Relaxed structures: GaAlSb2

In GaAlSb2, one Sb atom in 14 (next to 3 Al and 1 Ga) was replaced by Si, Ge or Se. All runs used one cell of 28 atoms, in which the atoms and the lattice relaxed.

Si substituting for Sb (next to 3 Al and 1 Ga) in GaAlSb2 (R3m), 1 in 14, relaxed in PBE (VASP):
{"group": "R3", "cell": {"a": 11.549, "c": 21.447}, "sites": [["Al", "3a", 0, 0, 0.7135], ["Al", "9b", 0.0435, 0.2198, 0.3774], ["Al", "9b", 0.1442, 0.7154, 0.7139], ["Ga", "3a", 0, 0, 0.2263], ["Ga", "9b", 0.0484, 0.2396, 0.8809], ["Ga", "9b", 0.1422, 0.7133, 0.215], ["Sb", "3a", 0, 0, 0.839], ["Sb", "9b", 0.0467, 0.237, 0.504], ["Sb", "9b", 0.0495, 0.2419, 0.0058], ["Sb", "9b", 0.143, 0.7178, 0.34], ["Sb", "9b", 0.146, 0.7127, 0.84], ["Si", "3a", 0, 0, 0.3399]]}

Ge substituting for Sb (next to 3 Al and 1 Ga) in GaAlSb2 (R3m), 1 in 14, relaxed in PBE (VASP):
{"group": "R3", "cell": {"a": 11.563, "c": 21.473}, "sites": [["Al", "3a", 0, 0, 0.5722], ["Al", "9b", 0.0484, 0.8104, 0.2384], ["Al", "9b", 0.155, 0.4441, 0.5745], ["Ga", "3a", 0, 0, 0.0607], ["Ga", "9b", 0.0468, 0.8089, 0.7376], ["Ga", "9b", 0.1424, 0.4273, 0.0714], ["Ge", "3a", 0, 0, 0.9453], ["Sb", "3a", 0, 0, 0.4467], ["Sb", "9b", 0.0462, 0.8122, 0.1125], ["Sb", "9b", 0.0505, 0.8097, 0.6127], ["Sb", "9b", 0.1411, 0.4255, 0.9465], ["Sb", "9b", 0.1428, 0.4292, 0.4481]]}

Se substituting for Sb (next to 3 Al and 1 Ga) in GaAlSb2 (R3m), 1 in 14, relaxed in PBE (VASP):
{"group": "R3", "cell": {"a": 11.596, "c": 21.689}, "sites": [["Al", "3a", 0, 0, 0.2849], ["Al", "9b", 0.0517, 0.8128, 0.9518], ["Al", "9b", 0.1485, 0.4367, 0.285], ["Ga", "3a", 0, 0, 0.7879], ["Ga", "9b", 0.0478, 0.8096, 0.4517], ["Ga", "9b", 0.1417, 0.4291, 0.7866], ["Sb", "3a", 0, 0, 0.1611], ["Sb", "9b", 0.0484, 0.8083, 0.8274], ["Sb", "9b", 0.0502, 0.8087, 0.3271], ["Sb", "9b", 0.1439, 0.4247, 0.6615], ["Sb", "9b", 0.1451, 0.4313, 0.1613], ["Se", "3a", 0, 0, 0.6587]]}
